Relaxed structures: Ba2Cu4Zn5

Films of Ba2Cu4Zn5 with (100) faces were cut to different thicknesses. Each has the bulk's composition, and bare surfaces. Indices refer to the conventional cell of the ordered crystal (C2/m). The in-plane lattice was held at the bulk's, and all atoms relaxed.

The (100) surface of Ba2Cu4Zn5 (C2/m), 5.1 Å film, relaxed in r2SCAN:
11
Lattice="7.8601 0 0 0 5.49 0 0 0 17.6929" pbc="T T F"
Ba 3.383 0 6.751
Cu 0.284 2.745 7.646
Cu 0.198 0 7.669
Zn 6.079 1.401 8.432
Zn 6.079 4.089 8.432
Zn 3.899 2.745 8.846
Zn 1.719 1.401 9.261
Zn 1.719 4.089 9.261
Cu 7.6 0 10.024
Cu 7.514 2.745 10.047
Ba 4.415 0 10.942

The (100) surface of Ba2Cu4Zn5 (C2/m), 5.1 Å film, relaxed in PBEsol:
11
Lattice="7.79 0 0 0 5.4037 0 0 0 17.6929" pbc="T T F"
Ba 3.305 0 6.79
Cu 0.229 0 7.669
Cu 0.323 2.702 7.651
Zn 6.023 1.37 8.379
Zn 6.023 4.034 8.379
Zn 3.864 2.702 8.846
Zn 1.705 1.37 9.314
Zn 1.705 4.034 9.314
Cu 7.499 0 10.024
Cu 7.405 2.702 10.042
Ba 4.423 0 10.902

The (100) surface of Ba2Cu4Zn5 (C2/m), 10.2 Å film, relaxed in r2SCAN:
22
Lattice="7.8601 0 0 0 5.49 0 0 0 22.8091" pbc="T T F"
Ba 4.387 0 6.523
Cu 2.76 2.745 6.825
Cu 7.43 0 7.708
Zn 1.525 1.388 8.343
Zn 1.525 4.102 8.343
Zn 3.872 2.745 8.951
Zn 6.086 1.358 9.31
Zn 6.086 4.132 9.31
Cu 0.274 0 9.942
Ba 3.284 0 11.144
Cu 5.219 2.745 11.151
Cu 6.477 0 11.658
Ba 0.552 2.745 11.665
Cu 3.562 2.745 12.867
Zn 5.61 1.387 13.499
Zn 5.61 4.103 13.499
Zn 7.825 0 13.858
Zn 2.311 1.357 14.466
Zn 2.311 4.133 14.466
Cu 4.267 2.745 15.101
Cu 1.076 0 15.984
Ba 7.309 2.745 16.287

The (100) surface of Ba2Cu4Zn5 (C2/m), 10.2 Å film, relaxed in PBEsol:
22
Lattice="7.79 0 0 0 5.4037 0 0 0 22.8091" pbc="T T F"
Ba 4.363 0 6.604
Cu 2.764 2.702 6.826
Cu 7.382 0 7.719
Zn 1.541 1.367 8.375
Zn 1.541 4.037 8.375
Zn 3.832 2.702 8.997
Zn 6.046 1.342 9.314
Zn 6.046 4.062 9.314
Cu 0.298 0 9.973
Ba 3.252 0 11.153
Cu 5.206 2.702 11.179
Cu 6.386 0 11.63
Ba 0.55 2.702 11.656
Cu 3.504 2.702 12.836
Zn 5.546 1.36 13.495
Zn 5.546 4.044 13.495
Zn 7.76 0 13.812
Zn 2.261 1.335 14.434
Zn 2.261 4.069 14.434
Cu 4.21 2.702 15.09
Cu 1.038 0 15.984
Ba 7.229 2.702 16.205

The (100) surface of Ba2Cu4Zn5 (C2/m), 15.3 Å film, relaxed in r2SCAN:
33
Lattice="7.8601 0 0 0 5.49 0 0 0 27.9254" pbc="T T F"
Ba 4.364 0 6.493
Cu 2.766 2.745 6.806
Cu 7.391 0 7.687
Zn 1.505 1.389 8.307
Zn 1.505 4.101 8.307
Zn 3.849 2.745 8.948
Zn 6.059 1.344 9.313
Zn 6.059 4.146 9.313
Cu 0.275 0 9.902
Cu 5.175 2.745 11.141
Ba 3.261 0 11.164
Cu 6.508 0 11.639
Ba 0.531 2.745 11.616
Cu 3.496 2.745 12.858
Zn 5.577 1.385 13.444
Zn 5.577 4.105 13.444
Zn 7.798 0 13.963
Zn 2.158 1.385 14.482
Zn 2.158 4.105 14.482
Cu 4.239 2.745 15.068
Cu 1.227 0 16.286
Ba 7.204 2.745 16.309
Ba 4.475 0 16.761
Cu 2.561 2.745 16.785
Cu 7.46 0 18.023
Zn 1.676 1.344 18.613
Zn 1.676 4.146 18.613
Zn 3.886 2.745 18.977
Zn 6.23 1.389 19.618
Zn 6.23 4.101 19.618
Cu 0.344 0 20.239
Cu 4.969 2.745 21.12
Ba 3.371 0 21.432

The (100) surface of Ba2Cu4Zn5 (C2/m), 15.3 Å film, relaxed in PBEsol:
33
Lattice="7.79 0 0 0 5.4037 0 0 0 27.9254" pbc="T T F"
Ba 4.349 0 6.601
Cu 2.774 2.702 6.825
Cu 7.355 0 7.719
Zn 1.529 1.37 8.364
Zn 1.529 4.034 8.364
Zn 3.816 2.702 9.012
Zn 6.033 1.337 9.333
Zn 6.033 4.067 9.333
Cu 0.305 0 9.955
Ba 3.244 0 11.188
Cu 5.176 2.702 11.19
Cu 6.42 0 11.632
Ba 0.533 2.702 11.643
Cu 3.458 2.702 12.849
Zn 5.524 1.353 13.467
Zn 5.524 4.051 13.467
Zn 7.728 0 13.963
Zn 2.142 1.353 14.458
Zn 2.142 4.051 14.458
Cu 4.208 2.702 15.076
Cu 1.246 0 16.294
Ba 7.133 2.702 16.282
Ba 4.422 0 16.738
Cu 2.49 2.702 16.736
Cu 7.361 0 17.97
Zn 1.633 1.337 18.592
Zn 1.633 4.067 18.592
Zn 3.85 2.702 18.913
Zn 6.137 1.37 19.562
Zn 6.137 4.034 19.562
Cu 0.311 0 20.206
Cu 4.892 2.702 21.101
Ba 3.317 0 21.324
